Relaxed structures: SrCeO3

One point defect at a time was put into SrCeO3: O vacancy (9-fold site); Sr vacancy; Sr-on-Ce antisite. The perfect cell has 45 atoms. Its lattice was held, and the atoms relaxed.

A neutral O vacancy (9-fold site) in SrCeO3 (P3m1), 45-atom cell, spin-polarized, relaxed in PBE:
{"group": "R3m", "cell": {"a": 11.577, "c": 18.232}, "sites": [["Ce", "9b", 0.0919, 0.546, 0.3607], ["Ce", "9b", 0.1101, 0.555, 0.6878], ["Ce", "9b", 0.111, 0.222, 0.3594], ["O", "3a", 0, 0, 0.097], ["O", "3a", 0, 0, 0.4298], ["O", "9b", 0.0925, 0.5462, 0.9119], ["O", "9b", 0.1075, 0.215, 0.5757], ["O", "9b", 0.1105, 0.5552, 0.5625], ["O", "9b", 0.197, 0.0985, 0.7073], ["O", "9b", 0.2157, 0.1079, 0.9913], ["O", "9b", 0.2158, 0.1079, 0.3296], ["O", "18c", 0.0097, 0.3177, 0.0933], ["Sr", "9b", 0.2159, 0.1079, 0.1911], ["Sr", "9b", 0.2174, 0.4349, 0.5226], ["Sr", "9b", 0.219, 0.1095, 0.517]]}

A neutral Sr vacancy in SrCeO3 (P3m1), 45-atom cell, spin-polarized, relaxed in PBE:
44
Lattice="-5.7884 -3.3419 6.0772 0 -6.6838 -6.0772 5.7884 -3.3419 6.0772" pbc="T T T"
O -0.006 -6.681 -4.071
O -2.133 -7.909 0.398
O 2.121 -7.909 0.398
O -0.006 -4.225 0.398
Ce -0.006 -8.928 1.536
Ce -1.952 -5.558 1.536
Ce 1.94 -5.557 1.537
Ce -3.835 -8.892 1.579
Ce 3.823 -8.892 1.58
Ce -0.006 -2.26 1.58
O -0.006 -6.681 1.925
O -1.898 -10.071 2.048
O 1.885 -10.072 2.046
O -3.888 -6.624 2.048
O 3.875 -6.624 2.048
O -1.997 -3.348 2.046
O 1.984 -3.348 2.048
O -3.846 -8.898 3.644
O 3.832 -8.898 3.645
O -0.007 -2.249 3.645
O -0.006 -8.899 3.684
O -1.927 -5.572 3.684
O 1.915 -5.572 3.685
Sr -1.972 -10.036 4.607
Sr 1.959 -10.036 4.607
Sr -3.895 -6.706 4.607
Sr -0.006 -6.681 4.6
Sr 3.882 -6.706 4.607
Sr -1.93 -3.302 4.607
Sr 1.917 -3.301 4.607
O -1.994 -7.829 6.322
O 1.981 -7.829 6.321
O -0.007 -4.386 6.321
O -0.006 -11.136 6.368
O -3.864 -4.453 6.368
O 3.856 -4.451 6.369
Ce -0.006 -8.916 7.635
Ce -1.942 -5.564 7.635
Ce 1.928 -5.565 7.636
O -0.007 -6.681 8.018
O -0.006 -8.878 9.781
O -1.909 -5.583 9.781
O 1.896 -5.583 9.781
Sr -0.006 -6.681 10.718
